Relaxed structures from a DFT study of interstitial Cl in Si (Fd-3m)

They can include metastable forms and reference structures, such as a clean host or a free molecule. Learned potentials proposed many of the starting structures, and made any amorphous part.

A periodic cell (ClSi54, net moment 1 μB), relaxed in HSE06:
55
Lattice="8.1665 -8.1665 0 8.1665 0 8.1665 0 -8.1665 8.1665" pbc="T T T"
Si 7.488 -6.134 2.042
Si 4.755 -3.399 2.044
Si 2.023 -0.702 2.011
Si 8.849 -10.207 3.393
Si 6.126 -7.488 3.41
Si 3.402 -4.763 3.41
Si 7.49 -8.853 4.754
Si 4.764 -6.125 4.76
Si 10.157 -6.122 4.765
Si 2.04 -3.395 4.754
Si 7.479 -3.405 4.769
Si 4.768 -0.718 4.767
Si 8.861 -12.922 6.124
Si 6.135 -10.202 6.125
Si 11.562 -10.213 6.126
Si 3.405 -7.484 6.128
Si 8.834 -7.494 6.127
Si 6.121 -4.767 6.128
Si 7.481 -11.578 7.49
Si 4.76 -8.861 7.473
Si 10.213 -8.84 7.489
Si 2.031 -6.128 7.475
Si 7.494 -6.124 7.475
Si 4.766 -3.391 7.472
Si 10.164 -3.361 7.517
Si 7.527 -0.723 7.516
Si 12.93 -6.126 7.56
Si 11.562 -12.924 8.801
Si 8.846 -10.208 8.841
Si 6.129 -7.497 8.802
Si 8.85 -15.655 8.852
Si 6.127 -12.928 8.88
Si 3.4 -10.207 8.851
Si 14.291 -10.211 8.85
Si 11.565 -7.492 8.881
Si 8.843 -4.766 8.852
Si 4.762 -6.127 10.103
Si 10.208 -11.577 10.198
Si 12.939 -8.852 10.213
Si 7.482 -8.844 10.199
Si 10.206 -6.117 10.212
Si 7.509 -3.378 10.179
Si 11.532 -15.678 11.498
Si 14.329 -12.905 11.493
Si 8.826 -12.921 11.562
Si 6.132 -10.221 11.561
Si 11.556 -10.198 11.558
Si 8.867 -7.502 11.56
Si 12.924 -11.525 12.938
Si 10.214 -8.848 12.939
Si 7.542 -6.131 12.935
Cl 12.934 -14.283 12.954
Si 8.845 -10.21 14.293
Si 14.352 -15.703 14.379
Si 11.507 -12.88 14.381

A periodic cell (ClSi54, charge +1), relaxed in DD-RSH-CAM:
55
Lattice="8.1665 -8.1665 0 8.1665 0 8.1665 0 -8.1665 8.1665" pbc="T T T"
Si 4.585 -3.194 2.082
Si 2.057 -0.673 2.189
Si 7.075 -5.685 2.439
Si 6.091 -7.515 3.443
Si 3.366 -4.722 3.408
Si 8.817 -10.238 3.451
Si 4.783 -6.075 4.714
Si 7.457 -3.392 4.713
Si 7.503 -8.827 4.788
Si 10.214 -6.11 4.787
Si 2.024 -3.407 4.818
Si 4.796 -0.631 4.817
Si 3.517 -7.505 5.999
Si 6.145 -10.217 6.134
Si 11.58 -10.19 6.133
Si 8.859 -7.47 6.147
Si 6.135 -4.75 6.117
Si 8.862 -12.97 6.176
Si 2.24 -6.168 7.355
Si 7.553 -0.848 7.352
Si 7.49 -11.566 7.517
Si 4.8 -8.82 7.452
Si 10.223 -8.835 7.488
Si 7.493 -6.103 7.476
Si 12.954 -6.098 7.523
Si 4.779 -3.388 7.474
Si 10.208 -3.411 7.454
Si 1.161 -7.941 8.477
Cl 7.8 -14.582 8.772
Si 11.606 -12.95 8.841
Si 8.846 -10.182 8.847
Si 14.336 -10.213 8.843
Si 3.311 -10.09 8.783
Si 6.141 -7.469 8.841
Si 11.568 -7.459 8.848
Si 8.856 -4.752 8.843
Si 5.897 -12.672 8.9
Si 10.223 -11.562 10.152
Si 7.495 -8.819 10.201
Si 12.951 -8.829 10.157
Si 4.803 -6.11 10.209
Si 10.21 -6.104 10.202
Si 7.496 -3.414 10.209
Si 11.608 -10.219 11.527
Si 11.621 -15.595 11.617
Si 8.903 -12.863 11.607
Si 14.315 -12.929 11.598
Si 6.109 -10.139 11.573
Si 8.865 -7.476 11.566
Si 12.947 -11.561 12.924
Si 10.246 -8.857 12.866
Si 7.516 -6.127 12.937
Si 8.893 -10.296 14.165
Si 14.357 -15.634 14.345
Si 11.604 -12.926 14.303

A periodic cell (ClSi54, net moment 1 μB), relaxed in DD-RSH-CAM:
55
Lattice="8.1665 -8.1665 0 8.1665 0 8.1665 0 -8.1665 8.1665" pbc="T T T"
Si 4.59 -3.197 2.078
Si 2.056 -0.671 2.193
Si 7.09 -5.687 2.446
Si 6.087 -7.516 3.442
Si 3.361 -4.723 3.404
Si 8.817 -10.24 3.454
Si 4.779 -6.075 4.709
Si 7.462 -3.393 4.699
Si 7.499 -8.824 4.786
Si 10.223 -6.109 4.788
Si 2.023 -3.407 4.818
Si 4.792 -0.629 4.813
Si 3.513 -7.503 5.999
Si 6.14 -10.214 6.136
Si 11.583 -10.191 6.141
Si 8.864 -7.47 6.149
Si 6.14 -4.75 6.113
Si 8.862 -12.966 6.186
Si 7.549 -0.854 7.348
Si 2.242 -6.168 7.36
Si 7.49 -11.559 7.519
Si 4.798 -8.811 7.454
Si 10.224 -8.829 7.486
Si 7.498 -6.106 7.47
Si 12.944 -6.098 7.519
Si 4.783 -3.393 7.464
Si 10.195 -3.406 7.452
Si 1.168 -7.957 8.471
Cl 7.794 -14.594 8.764
Si 11.61 -12.946 8.845
Si 14.332 -10.219 8.846
Si 3.309 -10.091 8.781
Si 6.142 -7.462 8.847
Si 8.849 -4.751 8.849
Si 5.903 -12.682 8.903
Si 8.852 -10.177 8.854
Si 11.568 -7.462 8.858
Si 10.229 -11.559 10.148
Si 7.499 -8.813 10.194
Si 12.952 -8.833 10.151
Si 4.801 -6.107 10.206
Si 10.202 -6.108 10.196
Si 7.493 -3.414 10.208
Si 11.612 -10.22 11.528
Si 11.627 -15.596 11.619
Si 8.918 -12.862 11.61
Si 14.316 -12.931 11.601
Si 6.111 -10.133 11.573
Si 8.86 -7.473 11.576
Si 12.946 -11.561 12.915
Si 10.244 -8.856 12.858
Si 7.514 -6.13 12.945
Si 8.887 -10.294 14.161
Si 11.601 -12.917 14.309
Si 14.344 -15.638 14.355

A periodic cell (ClSi54, charge -1), relaxed in DD-RSH-CAM:
55
Lattice="8.1665 -8.1665 0 8.1665 0 8.1665 0 -8.1665 8.1665" pbc="T T T"
Si 7.486 -6.127 2.032
Si 4.763 -3.405 2.031
Si 2.026 -0.698 2.024
Si 8.845 -10.211 3.398
Si 6.126 -7.488 3.401
Si 3.401 -4.763 3.402
Si 7.488 -8.848 4.76
Si 4.764 -6.126 4.758
Si 10.151 -6.118 4.76
Si 2.04 -3.402 4.76
Si 7.491 -3.401 4.762
Si 4.773 -0.743 4.756
Si 8.865 -12.934 6.131
Si 6.124 -10.19 6.13
Si 11.571 -10.223 6.127
Si 3.401 -7.489 6.126
Si 8.832 -7.484 6.127
Si 6.125 -4.762 6.126
Si 7.482 -11.574 7.478
Si 4.761 -8.851 7.481
Si 10.212 -8.842 7.477
Si 2.037 -6.132 7.482
Si 7.49 -6.121 7.48
Si 12.931 -6.123 7.514
Si 4.765 -3.398 7.48
Si 10.173 -3.364 7.521
Si 7.521 -0.716 7.517
Si 11.564 -12.929 8.818
Si 8.848 -10.209 8.848
Si 6.127 -7.49 8.819
Si 8.851 -15.661 8.858
Si 6.12 -12.937 8.856
Si 3.398 -10.203 8.859
Si 14.297 -10.215 8.857
Si 11.575 -7.481 8.855
Si 8.84 -4.758 8.859
Si 4.762 -6.127 10.124
Si 10.212 -11.575 10.209
Si 7.482 -8.843 10.207
Si 12.932 -8.846 10.196
Si 10.209 -6.124 10.198
Si 7.496 -3.391 10.193
Si 11.535 -15.688 11.53
Si 14.318 -12.901 11.538
Si 8.822 -12.93 11.572
Si 6.129 -10.237 11.569
Si 11.564 -10.181 11.569
Si 8.871 -7.489 11.571
Si 12.922 -11.502 12.928
Si 10.203 -8.85 12.927
Si 7.549 -6.131 12.927
Cl 12.926 -14.292 12.951
Si 14.354 -15.714 14.344
Si 11.507 -12.864 14.348
Si 8.846 -10.21 14.299

A periodic cell (ClSi54, net moment 1 μB), relaxed in DD-RSH-CAM:
55
Lattice="8.1665 -8.1665 0 8.1665 0 8.1665 0 -8.1665 8.1665" pbc="T T T"
Si 7.488 -6.134 2.041
Si 4.756 -3.401 2.042
Si 2.025 -0.7 2.013
Si 8.849 -10.207 3.393
Si 6.126 -7.488 3.409
Si 3.401 -4.763 3.41
Si 7.491 -8.853 4.755
Si 4.764 -6.125 4.76
Si 10.159 -6.12 4.766
Si 2.04 -3.395 4.755
Si 7.48 -3.404 4.771
Si 4.77 -0.718 4.768
Si 8.86 -12.924 6.123
Si 6.133 -10.202 6.124
Si 11.564 -10.213 6.125
Si 3.405 -7.485 6.127
Si 8.835 -7.492 6.126
Si 6.121 -4.767 6.128
Si 7.481 -11.578 7.489
Si 4.759 -8.861 7.475
Si 10.214 -8.84 7.488
Si 2.03 -6.129 7.477
Si 7.495 -6.123 7.476
Si 4.766 -3.39 7.474
Si 10.166 -3.363 7.518
Si 7.526 -0.721 7.516
Si 12.93 -6.126 7.551
Si 11.562 -12.925 8.801
Si 8.846 -10.208 8.841
Si 6.129 -7.497 8.802
Si 8.85 -15.656 8.853
Si 6.125 -12.93 8.876
Si 3.399 -10.207 8.853
Si 14.292 -10.212 8.852
Si 11.567 -7.49 8.877
Si 8.842 -4.764 8.853
Si 4.762 -6.127 10.104
Si 10.209 -11.576 10.2
Si 12.938 -8.851 10.211
Si 7.481 -8.844 10.201
Si 10.207 -6.117 10.21
Si 7.507 -3.38 10.182
Si 11.533 -15.678 11.5
Si 14.327 -12.905 11.495
Si 8.826 -12.922 11.563
Si 6.131 -10.223 11.561
Si 11.557 -10.196 11.559
Si 8.867 -7.501 11.561
Cl 12.934 -14.283 12.949
Si 12.922 -11.526 12.939
Si 10.212 -8.849 12.94
Si 7.54 -6.133 12.936
Si 8.844 -10.21 14.296
Si 14.352 -15.704 14.377
Si 11.507 -12.879 14.378
